Trigonal K3AgH2N2 from first principles

This crystal was modelled from Li2HN (R3m) by replacing Li by K, then replacing 25% of the K by Ag in an ordered pattern.

The geometry is from PBE (420 eV cutoff) under symmetry constraints. Values from the machine-learned potential SevenNet-0 follow a separate relaxation.

Computing times, on virtual CPUs of a shared Intel Xeon (Granite Rapids) server
Method | k-points | One run
PBE | 10×10×10 | 2.1 min on 1 CPU
r2SCAN | 10×10×10 | 3.2 min on 1 CPU
SevenNet-0 | n/a | under 1 s on 1 CPU
One run is the wall time to compute the 8-atom cell from scratch, at fixed geometry with those k-points, plus any analysis of its bands, orbitals and charges, which differs between methods.

A machine-learned potential finds that this structure, once disturbed, distorts and gains at least 108 meV per atom. The density of states is a broadened average over interpolated bands, and can be 20% or more from the value at the Fermi level itself. The orbitals' densities at the program's own Fermi level add up to more than the PBE density of states. Two such values in three are over 10% too low, and some by half.

The crystal is trigonal (R3m). Its primitive cell in extended XYZ format, in Å:
8
Lattice="-4.5883 0 0 2.2941 -3.9736 0 0 2.649 8.4756" pbc="T T T"
H 0 -2.649 3.386
H -2.294 -1.325 7.709
Ag 0 -2.649 0.528
K -2.294 -1.325 5.048
K 0 0 2.915
K -2.294 1.325 7.242
N 0 0 0.274
N -2.294 1.325 4.435

At 0 K, SevenNet-0 finds it unstable, with imaginary vibration at the zone centre (down to 106i cm⁻¹). In PBE it is unstable against its elements.

Property | PBE | SevenNet-0
Formation energy (eV/atom) | 0.162 | 0.079
Volume per atom (Å³) | 19.32 | 18.81
Density of states within 0.4 eV of E_F (states/eV per atom) | 0.20 | n/a

It has no band gap in PBE, and the states at the Fermi level are mainly N p.